Relaxed structures: Mg4LaAg

In Mg4LaAg, every Ag atom was replaced by Zn or Cd. Each began in the structure of Mg4LaAg, and the atoms and the lattice relaxed within its symmetry.

Mg4LaAg (P4/mmm), relaxed in r2SCAN+rVV10 (VASP):
{"group": "P4/mmm", "cell": {"a": 3.389, "c": 12.136}, "sites": [["Ag", "1d", 0.5, 0.5, 0.5], ["La", "1a", 0, 0, 0], ["Mg", "2g", 0, 0, 0.3712], ["Mg", "2h", 0.5, 0.5, 0.2085]]}

Mg4LaAg (P4/mmm), relaxed in r2SCAN-L (VASP):
{"group": "P4/mmm", "cell": {"a": 3.401, "c": 12.045}, "sites": [["Ag", "1d", 0.5, 0.5, 0.5], ["La", "1a", 0, 0, 0], ["Mg", "2g", 0, 0, 0.369], ["Mg", "2h", 0.5, 0.5, 0.2088]]}

Mg4LaAg (P4/mmm), relaxed in HISS (our DFT code):
{"group": "P4/mmm", "cell": {"a": 3.495, "c": 11.869}, "sites": [["Ag", "1d", 0.5, 0.5, 0.5], ["La", "1a", 0, 0, 0], ["Mg", "2g", 0, 0, 0.3691], ["Mg", "2h", 0.5, 0.5, 0.2089]]}

Mg4LaAg (P4/mmm), relaxed in WC (SIESTA):
{"group": "P4/mmm", "cell": {"a": 3.382, "c": 12.095}, "sites": [["Ag", "1d", 0.5, 0.5, 0.5], ["La", "1a", 0, 0, 0], ["Mg", "2g", 0, 0, 0.3699], ["Mg", "2h", 0.5, 0.5, 0.206]]}

Mg4LaZn (P4/mmm), relaxed in PBEsol (our DFT code):
{"group": "P4/mmm", "cell": {"a": 3.411, "c": 11.791}, "sites": [["La", "1a", 0, 0, 0], ["Mg", "2g", 0, 0, 0.3703], ["Mg", "2h", 0.5, 0.5, 0.2072], ["Zn", "1d", 0.5, 0.5, 0.5]]}

Mg4LaZn (P4/mmm), relaxed in AM05 (VASP):
{"group": "P4/mmm", "cell": {"a": 3.42, "c": 11.791}, "sites": [["La", "1a", 0, 0, 0], ["Mg", "2g", 0, 0, 0.3698], ["Mg", "2h", 0.5, 0.5, 0.2073], ["Zn", "1d", 0.5, 0.5, 0.5]]}

Mg4LaZn (P4/mmm), relaxed in r2SCAN+rVV10 (VASP):
{"group": "P4/mmm", "cell": {"a": 3.421, "c": 11.809}, "sites": [["La", "1a", 0, 0, 0], ["Mg", "2g", 0, 0, 0.3712], ["Mg", "2h", 0.5, 0.5, 0.2104], ["Zn", "1d", 0.5, 0.5, 0.5]]}

Mg4LaZn (P4/mmm), relaxed in r2SCAN-L (VASP):
{"group": "P4/mmm", "cell": {"a": 3.433, "c": 11.69}, "sites": [["La", "1a", 0, 0, 0], ["Mg", "2g", 0, 0, 0.3706], ["Mg", "2h", 0.5, 0.5, 0.2113], ["Zn", "1d", 0.5, 0.5, 0.5]]}

Mg4LaZn (P4/mmm), relaxed in HSE06 (our DFT code):
{"group": "P4/mmm", "cell": {"a": 3.479, "c": 11.822}, "sites": [["La", "1a", 0, 0, 0], ["Mg", "2g", 0, 0, 0.3652], ["Mg", "2h", 0.5, 0.5, 0.2057], ["Zn", "1d", 0.5, 0.5, 0.5]]}

Mg4LaZn (P4/mmm), relaxed in WC (SIESTA):
{"group": "P4/mmm", "cell": {"a": 3.414, "c": 11.726}, "sites": [["La", "1a", 0, 0, 0], ["Mg", "2g", 0, 0, 0.3702], ["Mg", "2h", 0.5, 0.5, 0.2087], ["Zn", "1d", 0.5, 0.5, 0.5]]}

Mg4LaCd (P4/mmm), relaxed in PBEsol (our DFT code):
{"group": "P4/mmm", "cell": {"a": 3.51, "c": 11.724}, "sites": [["Cd", "1d", 0.5, 0.5, 0.5], ["La", "1a", 0, 0, 0], ["Mg", "2g", 0, 0, 0.3585], ["Mg", "2h", 0.5, 0.5, 0.2018]]}

Mg4LaCd (P4/mmm), relaxed in AM05 (VASP):
{"group": "P4/mmm", "cell": {"a": 3.52, "c": 11.724}, "sites": [["Cd", "1d", 0.5, 0.5, 0.5], ["La", "1a", 0, 0, 0], ["Mg", "2g", 0, 0, 0.358], ["Mg", "2h", 0.5, 0.5, 0.2019]]}

Mg4LaCd (P4/mmm), relaxed in r2SCAN+rVV10 (VASP):
{"group": "P4/mmm", "cell": {"a": 3.524, "c": 11.74}, "sites": [["Cd", "1d", 0.5, 0.5, 0.5], ["La", "1a", 0, 0, 0], ["Mg", "2g", 0, 0, 0.3589], ["Mg", "2h", 0.5, 0.5, 0.2051]]}

Mg4LaCd (P4/mmm), relaxed in r2SCAN-L (VASP):
{"group": "P4/mmm", "cell": {"a": 3.538, "c": 11.628}, "sites": [["Cd", "1d", 0.5, 0.5, 0.5], ["La", "1a", 0, 0, 0], ["Mg", "2g", 0, 0, 0.3556], ["Mg", "2h", 0.5, 0.5, 0.2053]]}

Mg4LaCd (P4/mmm), relaxed in HSE06 (our DFT code):
{"group": "P4/mmm", "cell": {"a": 3.538, "c": 11.957}, "sites": [["Cd", "1d", 0.5, 0.5, 0.5], ["La", "1a", 0, 0, 0], ["Mg", "2g", 0, 0, 0.3541], ["Mg", "2h", 0.5, 0.5, 0.1999]]}

Mg4LaCd (P4/mmm), relaxed in HISS (our DFT code):
{"group": "P4/mmm", "cell": {"a": 3.551, "c": 11.931}, "sites": [["Cd", "1d", 0.5, 0.5, 0.5], ["La", "1a", 0, 0, 0], ["Mg", "2g", 0, 0, 0.3544], ["Mg", "2h", 0.5, 0.5, 0.2008]]}

Mg4LaCd (P4/mmm), relaxed in WC (SIESTA):
{"group": "P4/mmm", "cell": {"a": 3.511, "c": 11.741}, "sites": [["Cd", "1d", 0.5, 0.5, 0.5], ["La", "1a", 0, 0, 0], ["Mg", "2g", 0, 0, 0.3585], ["Mg", "2h", 0.5, 0.5, 0.2024]]}
